Relaxed structures: Ni2AgCuIn2

Biaxial strain was applied to Ni2AgCuIn2 in the (11-20) plane. Positive strain is tensile. The atoms and the rest of the lattice relaxed, so that the only stress is the imposed one.

Ni2AgCuIn2 (P3m1), relaxed in r2SCAN+rVV10 (our DFT code):
{"group": "P3m1", "cell": {"a": 4.337, "c": 5.469}, "sites": [["Ag", "1c", "2/3", "1/3", 0.8429], ["Cu", "1a", 0, 0, 0.0237], ["In", "1b", "1/3", "2/3", 0.6607], ["In", "1c", "2/3", "1/3", 0.3229], ["Ni", "1a", 0, 0, 0.4891], ["Ni", "1b", "1/3", "2/3", 0.1607]]}

Ni2AgCuIn2 (P3m1), relaxed in HSEsol (our DFT code):
{"group": "P3m1", "cell": {"a": 4.324, "c": 5.439}, "sites": [["Ag", "1c", "2/3", "1/3", 0.8413], ["Cu", "1a", 0, 0, 0.0258], ["In", "1b", "1/3", "2/3", 0.6562], ["In", "1c", "2/3", "1/3", 0.3223], ["Ni", "1a", 0, 0, 0.4971], ["Ni", "1b", "1/3", "2/3", 0.1573]]}

Ni2AgCuIn2 (P3m1), relaxed in HSE06 (our DFT code):
{"group": "P3m1", "cell": {"a": 4.379, "c": 5.51}, "sites": [["Ag", "1c", "2/3", "1/3", 0.8411], ["Cu", "1a", 0, 0, 0.0267], ["In", "1b", "1/3", "2/3", 0.6557], ["In", "1c", "2/3", "1/3", 0.3221], ["Ni", "1a", 0, 0, 0.4967], ["Ni", "1b", "1/3", "2/3", 0.1578]]}

Ni2AgCuIn2 (P3m1), -1% biaxial strain in the (11-20) plane, relaxed in r2SCAN (our DFT code):
{"group": "Cm", "cell": {"a": 7.468, "b": 4.399, "c": 5.449, "beta": 90.0}, "sites": [["Ag", "2a", 0.1681, 0.5, 0.8419], ["Cu", "2a", 0.0013, 0, 0.0232], ["In", "2a", 0.1664, 0.5, 0.3229], ["In", "2a", 0.3323, 0, 0.661], ["Ni", "2a", 0.3324, 0, 0.1613], ["Ni", "2a", 0.4996, 0.5, 0.4897]]}

Ni2AgCuIn2 (P3m1), -1% biaxial strain in the (11-20) plane, relaxed in PBEsol (our DFT code):
{"group": "Cm", "cell": {"a": 7.431, "b": 4.378, "c": 5.409, "beta": 90.0}, "sites": [["Ag", "2a", 0.1681, 0.5, 0.8408], ["Cu", "2a", 0.0012, 0, 0.0221], ["In", "2a", 0.1664, 0.5, 0.3227], ["In", "2a", 0.3324, 0, 0.6615], ["Ni", "2a", 0.3324, 0, 0.1602], ["Ni", "2a", 0.4995, 0.5, 0.4926]]}

Ni2AgCuIn2 (P3m1), -1% biaxial strain in the (11-20) plane, relaxed in r2SCAN+rVV10 (our DFT code):
{"group": "Cm", "cell": {"a": 7.437, "b": 4.381, "c": 5.414, "beta": 90.0}, "sites": [["Ag", "2a", 0.1681, 0.5, 0.8416], ["Cu", "2a", 0.0013, 0, 0.0219], ["In", "2a", 0.1664, 0.5, 0.3232], ["In", "2a", 0.3323, 0, 0.6613], ["Ni", "2a", 0.3324, 0, 0.1611], ["Ni", "2a", 0.4996, 0.5, 0.491]]}

Ni2AgCuIn2 (P3m1), -1% biaxial strain in the (11-20) plane, relaxed in HSEsol (our DFT code):
{"group": "Cm", "cell": {"a": 7.414, "b": 4.368, "c": 5.384, "beta": 90.0}, "sites": [["Ag", "2a", 0.168, 0.5, 0.84], ["Cu", "2a", 0.0012, 0, 0.024], ["In", "2a", 0.1666, 0.5, 0.3226], ["In", "2a", 0.3323, 0, 0.657], ["Ni", "2a", 0.3328, 0, 0.1578], ["Ni", "2a", 0.4991, 0.5, 0.4986]]}

Ni2AgCuIn2 (P3m1), -1% biaxial strain in the (11-20) plane, relaxed in LDA (CP2K):
{"group": "Cm", "cell": {"a": 7.364, "b": 4.341, "c": 5.372, "beta": 90.0}, "sites": [["Ag", "2a", 0.1682, 0.5, 0.8414], ["Cu", "2a", 0.0013, 0, 0.0229], ["In", "2a", 0.1664, 0.5, 0.3232], ["In", "2a", 0.3323, 0, 0.6608], ["Ni", "2a", 0.3324, 0, 0.1592], ["Ni", "2a", 0.4994, 0.5, 0.4925]]}

Ni2AgCuIn2 (P3m1), -2% biaxial strain in the (11-20) plane, relaxed in r2SCAN (our DFT code):
{"group": "Cm", "cell": {"a": 7.392, "b": 4.443, "c": 5.394, "beta": 90.0}, "sites": [["Ag", "2a", 0.1695, 0.5, 0.8405], ["Cu", "2a", 0.0025, 0, 0.0211], ["In", "2a", 0.1662, 0.5, 0.323], ["In", "2a", 0.3313, 0, 0.662], ["Ni", "2a", 0.3314, 0, 0.1622], ["Ni", "2a", 0.4991, 0.5, 0.4912]]}

Ni2AgCuIn2 (P3m1), -2% biaxial strain in the (11-20) plane, relaxed in PBEsol (our DFT code):
{"group": "Cm", "cell": {"a": 7.356, "b": 4.422, "c": 5.354, "beta": 90.0}, "sites": [["Ag", "2a", 0.1695, 0.5, 0.8394], ["Cu", "2a", 0.0024, 0, 0.0203], ["In", "2a", 0.1662, 0.5, 0.3227], ["In", "2a", 0.3314, 0, 0.6624], ["Ni", "2a", 0.3315, 0, 0.1612], ["Ni", "2a", 0.499, 0.5, 0.494]]}

Ni2AgCuIn2 (P3m1), -2% biaxial strain in the (11-20) plane, relaxed in r2SCAN+rVV10 (our DFT code):
{"group": "Cm", "cell": {"a": 7.362, "b": 4.423, "c": 5.359, "beta": 90.0}, "sites": [["Ag", "2a", 0.1694, 0.5, 0.8402], ["Cu", "2a", 0.0025, 0, 0.02], ["In", "2a", 0.1662, 0.5, 0.3233], ["In", "2a", 0.3314, 0, 0.6622], ["Ni", "2a", 0.3314, 0, 0.162], ["Ni", "2a", 0.4991, 0.5, 0.4923]]}

Ni2AgCuIn2 (P3m1), -2% biaxial strain in the (11-20) plane, relaxed in HSEsol (our DFT code):
{"group": "Cm", "cell": {"a": 7.339, "b": 4.412, "c": 5.33, "beta": 90.0}, "sites": [["Ag", "2a", 0.1693, 0.5, 0.8387], ["Cu", "2a", 0.0024, 0, 0.0222], ["In", "2a", 0.1665, 0.5, 0.3227], ["In", "2a", 0.3312, 0, 0.6581], ["Ni", "2a", 0.3323, 0, 0.1586], ["Ni", "2a", 0.4983, 0.5, 0.4997]]}

Ni2AgCuIn2 (P3m1), -2% biaxial strain in the (11-20) plane, relaxed in LDA (CP2K):
{"group": "Cm", "cell": {"a": 7.29, "b": 4.387, "c": 5.318, "beta": 90.0}, "sites": [["Ag", "2a", 0.1697, 0.5, 0.8398], ["Cu", "2a", 0.0026, 0, 0.0212], ["In", "2a", 0.1661, 0.5, 0.3232], ["In", "2a", 0.3313, 0, 0.6616], ["Ni", "2a", 0.3315, 0, 0.1602], ["Ni", "2a", 0.4988, 0.5, 0.494]]}

Ni2AgCuIn2 (P3m1), -3% biaxial strain in the (11-20) plane, relaxed in r2SCAN (our DFT code):
{"group": "Cm", "cell": {"a": 7.317, "b": 4.486, "c": 5.339, "beta": 90.0}, "sites": [["Ag", "2a", 0.1708, 0.5, 0.839], ["Cu", "2a", 0.0037, 0, 0.0191], ["In", "2a", 0.166, 0.5, 0.3229], ["In", "2a", 0.3303, 0, 0.6633], ["Ni", "2a", 0.3304, 0, 0.1635], ["Ni", "2a", 0.4987, 0.5, 0.4923]]}

Ni2AgCuIn2 (P3m1), -3% biaxial strain in the (11-20) plane, relaxed in PBEsol (our DFT code):
{"group": "Cm", "cell": {"a": 7.281, "b": 4.465, "c": 5.299, "beta": 90.0}, "sites": [["Ag", "2a", 0.1708, 0.5, 0.8379], ["Cu", "2a", 0.0035, 0, 0.0185], ["In", "2a", 0.166, 0.5, 0.3227], ["In", "2a", 0.3305, 0, 0.6635], ["Ni", "2a", 0.3306, 0, 0.1625], ["Ni", "2a", 0.4985, 0.5, 0.4948]]}

Ni2AgCuIn2 (P3m1), -3% biaxial strain in the (11-20) plane, relaxed in r2SCAN+rVV10 (our DFT code):
{"group": "Cm", "cell": {"a": 7.287, "b": 4.465, "c": 5.305, "beta": 90.0}, "sites": [["Ag", "2a", 0.1707, 0.5, 0.8388], ["Cu", "2a", 0.0036, 0, 0.0182], ["In", "2a", 0.166, 0.5, 0.3232], ["In", "2a", 0.3304, 0, 0.6634], ["Ni", "2a", 0.3305, 0, 0.1632], ["Ni", "2a", 0.4987, 0.5, 0.4932]]}

Ni2AgCuIn2 (P3m1), -3% biaxial strain in the (11-20) plane, relaxed in HSEsol (our DFT code):
{"group": "Cm", "cell": {"a": 7.265, "b": 4.453, "c": 5.276, "beta": 90.0}, "sites": [["Ag", "2a", 0.1704, 0.5, 0.8375], ["Cu", "2a", 0.0034, 0, 0.0206], ["In", "2a", 0.1665, 0.5, 0.3228], ["In", "2a", 0.3302, 0, 0.6592], ["Ni", "2a", 0.3319, 0, 0.1595], ["Ni", "2a", 0.4976, 0.5, 0.5004]]}

Ni2AgCuIn2 (P3m1), -3% biaxial strain in the (11-20) plane, relaxed in HSE06 (our DFT code):
{"group": "Cm", "cell": {"a": 7.357, "b": 4.508, "c": 5.345, "beta": 90.0}, "sites": [["Ag", "2a", 0.1703, 0.5, 0.8374], ["Cu", "2a", 0.0034, 0, 0.0212], ["In", "2a", 0.1666, 0.5, 0.3225], ["In", "2a", 0.3301, 0, 0.6589], ["Ni", "2a", 0.3321, 0, 0.1598], ["Ni", "2a", 0.4975, 0.5, 0.5002]]}

Ni2AgCuIn2 (P3m1), -3% biaxial strain in the (11-20) plane, relaxed in LDA (CP2K):
{"group": "Cm", "cell": {"a": 7.215, "b": 4.432, "c": 5.264, "beta": 90.0}, "sites": [["Ag", "2a", 0.1711, 0.5, 0.8381], ["Cu", "2a", 0.0038, 0, 0.0193], ["In", "2a", 0.1659, 0.5, 0.323], ["In", "2a", 0.3303, 0, 0.6629], ["Ni", "2a", 0.3305, 0, 0.1617], ["Ni", "2a", 0.4984, 0.5, 0.495]]}

Ni2AgCuIn2 (P3m1), -3% biaxial strain in the (11-20) plane, other dimensions held, relaxed in r2SCAN (our DFT code):
{"group": "Cm", "cell": {"a": 7.317, "b": 4.355, "c": 5.339, "beta": 90.0}, "sites": [["Ag", "2a", 0.1687, 0.5, 0.8412], ["Cu", "2a", 0.0018, 0, 0.0203], ["In", "2a", 0.1663, 0.5, 0.3238], ["In", "2a", 0.3319, 0, 0.6612], ["Ni", "2a", 0.332, 0, 0.1606], ["Ni", "2a", 0.4993, 0.5, 0.4929]]}

Ni2AgCuIn2 (P3m1), -3% biaxial strain in the (11-20) plane, other dimensions held, relaxed in PBEsol (our DFT code):
{"group": "Cm", "cell": {"a": 7.281, "b": 4.334, "c": 5.299, "beta": 90.0}, "sites": [["Ag", "2a", 0.1687, 0.5, 0.8404], ["Cu", "2a", 0.0018, 0, 0.0199], ["In", "2a", 0.1663, 0.5, 0.3237], ["In", "2a", 0.3319, 0, 0.6612], ["Ni", "2a", 0.3321, 0, 0.1595], ["Ni", "2a", 0.4992, 0.5, 0.4953]]}

Ni2AgCuIn2 (P3m1), -3% biaxial strain in the (11-20) plane, other dimensions held, relaxed in r2SCAN+rVV10 (our DFT code):
{"group": "Cm", "cell": {"a": 7.287, "b": 4.337, "c": 5.305, "beta": 90.0}, "sites": [["Ag", "2a", 0.1687, 0.5, 0.841], ["Cu", "2a", 0.0018, 0, 0.0195], ["In", "2a", 0.1663, 0.5, 0.324], ["In", "2a", 0.3319, 0, 0.6613], ["Ni", "2a", 0.332, 0, 0.1605], ["Ni", "2a", 0.4993, 0.5, 0.4937]]}

Ni2AgCuIn2 (P3m1), -3% biaxial strain in the (11-20) plane, other dimensions held, relaxed in HSEsol (our DFT code):
{"group": "Cm", "cell": {"a": 7.265, "b": 4.324, "c": 5.276, "beta": 90.0}, "sites": [["Ag", "2a", 0.1685, 0.5, 0.8399], ["Cu", "2a", 0.0017, 0, 0.0216], ["In", "2a", 0.1665, 0.5, 0.3237], ["In", "2a", 0.3318, 0, 0.6575], ["Ni", "2a", 0.3326, 0, 0.1573], ["Ni", "2a", 0.4988, 0.5, 0.5]]}

Ni2AgCuIn2 (P3m1), -3% biaxial strain in the (11-20) plane, other dimensions held, relaxed in LDA (CP2K):
{"group": "Cm", "cell": {"a": 7.215, "b": 4.295, "c": 5.264, "beta": 90.0}, "sites": [["Ag", "2a", 0.1687, 0.5, 0.8408], ["Cu", "2a", 0.0018, 0, 0.0209], ["In", "2a", 0.1663, 0.5, 0.3241], ["In", "2a", 0.3319, 0, 0.6602], ["Ni", "2a", 0.3322, 0, 0.1581], ["Ni", "2a", 0.4991, 0.5, 0.4958]]}
